Relaxed structures: NiCu2Al

Biaxial strain was applied to NiCu2Al in the (010) plane. Positive strain is tensile. Indices refer to the conventional cell of the ordered crystal (Cmmm). On the tetragonal axes of the simpler crystal in which Al and Ni aren't told apart, (010) is of the type {001}. The atoms and the rest of the lattice relaxed, so that the only stress is the imposed one.

NiCu2Al (Cmmm), -3% biaxial strain in the (010) plane, relaxed in PBE (GPAW):
{"group": "Cmmm", "cell": {"a": 4.932, "b": 7.452, "c": 2.635}, "sites": [["Al", "2d", 0, 0, 0.5], ["Cu", "4e", 0.25, 0.25, 0], ["Ni", "2c", 0, 0.5, 0.5]]}

NiCu2Al (Cmmm), -1.5% biaxial strain in the (010) plane, relaxed in PBE (GPAW):
{"group": "Cmmm", "cell": {"a": 5.008, "b": 7.29, "c": 2.675}, "sites": [["Al", "2d", 0, 0, 0.5], ["Cu", "4e", 0.25, 0.25, 0], ["Ni", "2c", 0, 0.5, 0.5]]}

NiCu2Al (Cmmm), +1.5% biaxial strain in the (010) plane, relaxed in PBE (GPAW):
{"group": "Cmmm", "cell": {"a": 5.161, "b": 6.946, "c": 2.757}, "sites": [["Al", "2d", 0, 0, 0.5], ["Cu", "4e", 0.25, 0.25, 0], ["Ni", "2c", 0, 0.5, 0.5]]}

NiCu2Al (Cmmm), +3% biaxial strain in the (010) plane, relaxed in PBE (GPAW):
{"group": "Cmmm", "cell": {"a": 5.237, "b": 6.736, "c": 2.798}, "sites": [["Al", "2d", 0, 0, 0.5], ["Cu", "4e", 0.25, 0.25, 0], ["Ni", "2c", 0, 0.5, 0.5]]}

NiCu2Al (Cmmm), +3% biaxial strain in the (010) plane, other dimensions held, relaxed in PBE (GPAW):
{"group": "Cmmm", "cell": {"a": 5.237, "b": 7.13, "c": 2.798}, "sites": [["Al", "2d", 0, 0, 0.5], ["Cu", "4e", 0.25, 0.25, 0], ["Ni", "2c", 0, 0.5, 0.5]]}
